Relaxed structures: SnGeSeTe

In SnGeSeTe, one Sn atom in 8 was replaced by In, Tl or Bi. All runs used one cell of 32 atoms, in which the atoms and the lattice relaxed.

SnGeSeTe (Cc), relaxed in PBEsol:
{"group": "Cc", "cell": {"a": 8.621, "b": 8.416, "c": 7.304, "beta": 125.19}, "sites": [["Ge", "4a", 0.1172, 0.1429, 0.5115], ["Se", "4a", 0.4099, 0.1328, 0.0091], ["Sn", "4a", 0.1248, 0.3767, 0.9847], ["Te", "4a", 0.4111, 0.3775, 0.5367]]}

In substituting for Sn in SnGeSeTe (Cc), 1 in 8, relaxed in PBEsol:
32
Lattice="8.6153 -0.0311 -0.2742 -4.1144 8.4121 6.1058 -4.055 -8.3682 6.0847" pbc="T T T"
Sn 3.41 1.036 2.772
Sn -0.873 -3.133 2.92
Ge 3.236 -2.984 2.943
Se 5.756 3.044 2.863
Se 1.448 -1.127 2.958
Te 5.648 -1.059 3.025
Ge -1.072 1.212 3.11
Te 1.331 3.154 3.176
In 1.338 -1.01 5.81
Se 3.747 -3.1 5.88
Se 3.689 5.299 5.908
Sn 1.35 7.357 5.85
Se -0.551 -7.279 6.017
Ge 1.216 -5.375 5.979
Sn -2.92 -5.181 5.973
Ge 1.138 3.016 6.007
Sn -2.97 3.154 5.978
Te 3.651 -7.366 6.067
Ge -3.104 -1.164 6.128
Te 3.578 0.97 6.064
Se -0.639 1.133 6.05
Ge -3.149 7.228 6.143
Te -0.653 -3.149 6.202
Te -0.737 5.227 6.192
Sn -0.676 1.053 8.89
Sn -4.965 -3.123 9
Se 1.676 3.079 8.962
Ge -0.824 -2.972 9.064
Se -2.617 -1.116 9.093
Te 1.564 -1.042 9.091
Ge -5.165 1.238 9.197
Te -2.756 3.175 9.256

Tl substituting for Sn in SnGeSeTe (Cc), 1 in 8, relaxed in PBEsol:
32
Lattice="8.5928 -0.008 -0.3202 -4.1129 8.4535 6.1359 -4.0979 -8.4295 6.1127" pbc="T T T"
Se 1.427 -1.145 2.846
Sn 3.35 1.001 2.771
Se 5.712 3.083 2.821
Sn -0.909 -3.187 2.934
Ge 3.198 -3.001 2.901
Te 5.631 -1.036 2.99
Ge -1.102 1.213 3.122
Te 1.323 3.186 3.162
Tl 1.313 -1.021 5.841
Se 3.753 -3.129 5.863
Se 3.643 5.387 5.908
Sn 1.363 7.398 5.852
Se -0.605 -7.333 6.031
Ge 1.144 -5.438 6.022
Sn -2.942 -5.249 6.003
Te 3.608 1.053 6.04
Ge 1.129 3.075 6.033
Sn -2.952 3.183 6.027
Te 3.564 -7.388 6.056
Se -0.714 1.278 6.069
Te -0.751 -3.227 6.215
Ge -3.112 -1.206 6.174
Te -0.735 5.302 6.187
Ge -3.15 7.268 6.214
Sn -0.723 1.042 8.901
Se 1.624 3.089 8.946
Sn -5.029 -3.174 9.029
Ge -0.89 -3.022 9.068
Se -2.666 -1.13 9.1
Te 1.529 -1.022 9.121
Ge -5.196 1.2 9.219
Te -2.771 3.207 9.282

Bi substituting for Sn in SnGeSeTe (Cc), 1 in 8, relaxed in PBEsol:
32
Lattice="8.611 -0.0053 -0.1496 -4.0028 8.4164 6.0477 -3.9922 -8.4306 6.0747" pbc="T T T"
Sn 3.455 1.042 2.841
Sn -0.869 -3.181 2.926
Se 1.451 -1.127 2.913
Se 5.796 3.071 2.939
Ge 3.251 -3 3.017
Te 5.701 -1.047 3.118
Ge -1.039 1.201 3.108
Te 1.406 3.175 3.183
Sn -2.864 -5.289 5.943
Bi 1.461 -1.054 5.909
Sn -2.856 3.199 5.922
Sn 1.437 7.382 5.852
Ge 1.285 -5.434 6.042
Se 3.791 -3.082 5.998
Se -0.528 1.122 6.043
Ge 1.273 3.007 6.031
Se 3.782 5.316 5.959
Se -0.508 -7.307 6.063
Ge -3.014 -1.199 6.109
Te 3.725 -7.421 6.157
Te -0.603 -3.211 6.227
Te 3.729 1.02 6.162
Te -0.591 5.221 6.216
Ge -3.039 7.194 6.159
Sn -0.552 1.021 8.922
Sn -4.835 -3.183 9.003
Se 1.775 3.074 8.999
Ge -0.732 -3.008 9.108
Se -2.52 -1.142 9.09
Te 1.72 -1.051 9.155
Ge -5.035 1.213 9.166
Te -2.601 3.157 9.247
